Computed properties of Zr3CoNi2Si3 (P-62m)

Zr3CoNi2Si3 was derived from Zr3CoNi2Al3 (P-62m) by replacing Al by Si.

How was it computed?
Structure relaxed by r2SCAN in our DFT code. Relaxed separately: the hybrid HSE06 (our DFT code) and PBEsol (our DFT code).

Computing times, on virtual CPUs of a shared AMD EPYC server
Method | k-points | One run
r2SCAN (our DFT code) | 5×5×8 | 46 s on 1 CPU
r2SCAN (VASP) | 5×5×8 | not given
PBEsol (our DFT code) | 5×5×8 | 20 s on 1 CPU
r2SCAN (our DFT code, second run) | 5×5×8 | 35 s on 1 CPU
HSE06 (our DFT code) | 5×5×8 | 70 s on 4 CPUs
One run is the wall time to compute the 9-atom cell from scratch, at fixed geometry with those k-points, plus any analysis of its bands, orbitals and charges, which differs between methods.

The properties listed below are for a state with no moment on Co or Ni. The resistivity is only the part that phonons cause in a perfect, ordered crystal, by the Boltzmann equation with harmonic phonons and no thermal expansion. In tests, half of 74 compounds measured 1.1 to 2 times r2SCAN's value, or 1.2 to 2.1 times PBEsol's, in part from their defects. A quarter measured more, carbides often several times as much, and a few about a third less than was computed. With a mean free path under about 3 nm a real metal's resistivity begins to saturate. That is left out, and may be why PBEsol puts titanium's and vanadium's about 25% high. The mean over directions is the inverse of the mean conductivity, and is near a polycrystal's value. HSE06 tends to make a metal's bands too wide and its moments too large, so a GGA is often nearer to measurement.

What does the calculation predict?
Property | r2SCAN | HSE06 | PBEsol
Formation energy (eV/atom) | −0.792 | −0.784 | −0.865
Volume per atom (Å³) | 14.68 | 14.58 | 14.44
Resistivity from phonons at 300 K (mean over directions), in μΩ cm | n/a | n/a | 120
Bulk modulus (GPa) | n/a | n/a | 179

It has no band gap in r2SCAN. It has none in HSE06 either.

What is known of its stability?
At 0 K, PBEsol finds no imaginary vibration in a supercell of 144 atoms.

Where are the atoms?
The crystal is hexagonal (P-62m). Its primitive cell in extended XYZ format, in Å:
9
Lattice="6.3712 0 0 -3.1856 5.5177 0 0 0 3.7581" pbc="T T T"
Si 4.789 0 1.879
Si 0.791 1.37 1.879
Si -2.395 4.147 1.879
Co 0 0 0
Ni 0 3.678 1.879
Ni 3.186 1.839 1.879
Zr 2.594 0 0
Zr 1.889 3.272 0
Zr -1.297 2.246 0